Relaxed structures: Cu2ScGaO4

One point defect at a time was put into Cu2ScGaO4: Sc vacancy; O interstitial; Ga interstitial. The perfect cell has 32 atoms. Its lattice was held, and the atoms relaxed.

A neutral Sc vacancy in Cu2ScGaO4 (P-3m1), 32-atom cell, spin-polarized, relaxed in PBE (VASP):
{"group": "P-3m1", "cell": {"a": 6.279, "c": 11.527}, "sites": [["Cu", "2d", "1/3", "2/3", 0.7533], ["Cu", "6i", 0.1817, 0.3634, 0.2467], ["Ga", "1a", 0, 0, 0], ["Ga", "3e", 0, 0.5, 0], ["O", "2d", "1/3", "2/3", 0.5957], ["O", "2d", "1/3", "2/3", 0.915], ["O", "6i", 0.167, 0.334, 0.0847], ["O", "6i", 0.1799, 0.3598, 0.4001], ["Sc", "3f", 0, 0.5, 0.5]]}

A neutral O interstitial in Cu2ScGaO4 (P-3m1), 32-atom cell, spin-polarized, relaxed in PBE (VASP):
{"group": "P3m1", "cell": {"a": 6.279, "c": 11.527}, "sites": [["Cu", "1b", "1/3", "2/3", 0.7533], ["Cu", "1c", "2/3", "1/3", 0.2465], ["Cu", "3d", 0.18, 0.3599, 0.2446], ["Cu", "3d", 0.3117, 0.1558, 0.7481], ["Ga", "1a", 0, 0, 0.0037], ["Ga", "3d", 0.5004, 0.0008, 0.9943], ["O", "1a", 0, 0, 0.2615], ["O", "1b", "1/3", "2/3", 0.5966], ["O", "1b", "1/3", "2/3", 0.9119], ["O", "1c", "2/3", "1/3", 0.0835], ["O", "1c", "2/3", "1/3", 0.4073], ["O", "3d", 0.1709, 0.3418, 0.0808], ["O", "3d", 0.1812, 0.3624, 0.4061], ["O", "3d", 0.317, 0.1585, 0.587], ["O", "3d", 0.3312, 0.1656, 0.9116], ["Sc", "1a", 0, 0, 0.4632], ["Sc", "3d", 0.5004, 0.0007, 0.507]]}

A neutral Ga interstitial in Cu2ScGaO4 (P-3m1), 32-atom cell, spin-polarized, relaxed in PBE (VASP):
33
Lattice="6.2785 0 0 -3.1393 5.4374 0 0 0 11.5275" pbc="T T T"
O 3.139 1.74 0.697
O -1.536 4.499 0.833
O 1.536 4.499 0.833
O 0 1.775 0.927
Ga 3.139 1.269 2.579
Cu -1.308 4.621 2.726
Cu 1.308 4.621 2.726
Cu 0 1.811 2.807
Cu 3.139 3.365 3.514
O -1.58 4.452 4.641
O 1.58 4.452 4.641
O 0 1.811 4.673
O 3.139 1.807 4.851
Sc 0 5.39 5.68
Sc 3.139 5.415 5.683
Sc 1.562 2.667 5.858
Sc 4.716 2.667 5.858
O 1.553 0.817 6.775
O 4.725 0.817 6.775
O 0 3.63 6.807
O 3.139 3.644 6.804
Cu 1.473 0.838 8.599
Cu 4.806 0.838 8.599
Cu 0 3.548 8.617
Cu 3.139 3.666 8.627
O 1.519 0.865 10.432
O 4.76 0.865 10.432
O 0 3.546 10.445
O 3.139 3.61 10.459
Ga 0 5.381 11.292
Ga 1.565 2.683 11.412
Ga 4.714 2.683 11.412
Ga 3.139 5.392 11.46
